Monoclinic Pb5Si4C3 from first principles

This crystal was derived from Ge5Si4C3 (Pm; itself made from Ge by substitution) by replacing Ge by Pb.

We optimised the atoms and lattice with plane-wave r2SCAN in VASP, keeping the symmetry. We then ran the hybrid HSE06 (VASP) on the result. For comparison we relaxed it with PBEsol (VASP) and the machine-learned potential PET-OMat-S.

Computing times, on virtual CPUs of a shared Intel Xeon server
Method | k-points | One run
r2SCAN (VASP) | 5×9×4 | not given
r2SCAN (GPAW) | 5×9×4 | 10 min on 8 CPUs
PBEsol (VASP) | 5×9×4 | not given
TM (VASP) | 5×9×4 | not given
N12-SX (VASP) | 3×5×2 | not given
HSE06 (VASP) | 6×10×4 | not given
PET-OMat-S | n/a | under 1 s on 1 CPU
One run is the wall time to compute the 12-atom cell from scratch, at fixed geometry with those k-points, plus any analysis of its bands, orbitals and charges, which differs between methods. HSE06 (VASP) takes its exact exchange from every second k-point along each axis.

The formation energy's elemental references include diamond-cubic C. HSE06 tends to make a metal's bands too wide and its moments too large, so a GGA is often nearer to measurement. The density of states is a broadened average over interpolated bands, and can be 20% or more from the value at the Fermi level itself.

The crystal is monoclinic (Pm). Its primitive cell in extended XYZ format, in Å:
12
Lattice="-0.1421 0 -7.331 0 3.9302 0 9.6393 0 0.1681" pbc="T T T"
C 8.705 1.965 -1.34
C 6.123 0 -4.009
C 5.507 0 -2.809
Si 9.375 1.965 -3.018
Si 3.034 1.965 -6.284
Si 2.773 0 -0.193
Si 3.662 0 -2.417
Pb 9.545 0 -0.235
Pb 8.46 0 -4.6
Pb 5.687 1.965 -5.54
Pb 6.356 1.965 -1.272
Pb 2.358 1.965 -3.676

Property | Method and value
Formation energy (eV/atom) | r2SCAN gives 0.654, PBEsol gives 0.707, PET-OMat-S gives 0.683
Volume per atom (Å³) | r2SCAN gives 23.14, PBEsol gives 22.65, PET-OMat-S gives 24.10
Bulk modulus (GPa) | PET-OMat-S gives 38
Density of states within 0.4 eV of E_F (states/eV per atom) | r2SCAN gives 0.25, HSE06 gives 0.20, PBEsol gives 0.28

It has no band gap in r2SCAN. It has none in HSE06 either.

At 0 K, PET-OMat-S finds no imaginary vibration in a supercell of 24 atoms. In r2SCAN it is unstable against its elements.